Relaxed structures: Ti2GaN

In Ti2GaN, every Ti atom was replaced by V, Zr or Hf. Each began in the structure of Ti2GaN, and the atoms and the lattice relaxed within its symmetry.

V2GaN (P63/mmc), relaxed in r2SCAN:
{"group": "P6_3/mmc", "cell": {"a": 2.892, "c": 12.732}, "sites": [["Ga", "2c", "1/3", "2/3", 0.25], ["N", "2a", 0, 0, 0], ["V", "4f", "1/3", "2/3", 0.5851]]}

V2GaN (P63/mmc), relaxed in PBEsol:
{"group": "P6_3/mmc", "cell": {"a": 2.883, "c": 12.63}, "sites": [["Ga", "2c", "1/3", "2/3", 0.25], ["N", "2a", 0, 0, 0], ["V", "4f", "1/3", "2/3", 0.5845]]}

V2GaN (P63/mmc), relaxed in r2SCAN+D3(BJ)-ATM:
{"group": "P6_3/mmc", "cell": {"a": 2.879, "c": 12.719}, "sites": [["Ga", "2c", "1/3", "2/3", 0.25], ["N", "2a", 0, 0, 0], ["V", "4f", "1/3", "2/3", 0.5856]]}

Zr2GaN (P63/mmc), relaxed in r2SCAN+D3(BJ)-ATM:
{"group": "P6_3/mmc", "cell": {"a": 3.255, "c": 13.921}, "sites": [["Ga", "2c", "1/3", "2/3", 0.25], ["N", "2a", 0, 0, 0], ["Zr", "4f", "1/3", "2/3", 0.5909]]}

Hf2GaN (P63/mmc), relaxed in r2SCAN+D3(BJ)-ATM:
{"group": "P6_3/mmc", "cell": {"a": 3.197, "c": 13.789}, "sites": [["Ga", "2c", "1/3", "2/3", 0.25], ["Hf", "4f", "1/3", "2/3", 0.5915], ["N", "2a", 0, 0, 0]]}

Zr2GaN (P63/mmc), held on the lattice of Ti2GaN, relaxed in r2SCAN:
{"group": "P6_3/mmc", "cell": {"a": 2.997, "c": 13.25}, "sites": [["Ga", "2c", "1/3", "2/3", 0.25], ["N", "2a", 0, 0, 0], ["Zr", "4f", "1/3", "2/3", 0.5951]]}

Zr2GaN (P63/mmc), held on the lattice of Ti2GaN, relaxed in PBEsol:
{"group": "P6_3/mmc", "cell": {"a": 2.977, "c": 13.188}, "sites": [["Ga", "2c", "1/3", "2/3", 0.25], ["N", "2a", 0, 0, 0], ["Zr", "4f", "1/3", "2/3", 0.5947]]}

Zr2GaN (P63/mmc), held on the lattice of Ti2GaN, relaxed in r2SCAN+D3(BJ)-ATM:
{"group": "P6_3/mmc", "cell": {"a": 2.988, "c": 13.21}, "sites": [["Ga", "2c", "1/3", "2/3", 0.25], ["N", "2a", 0, 0, 0], ["Zr", "4f", "1/3", "2/3", 0.5953]]}
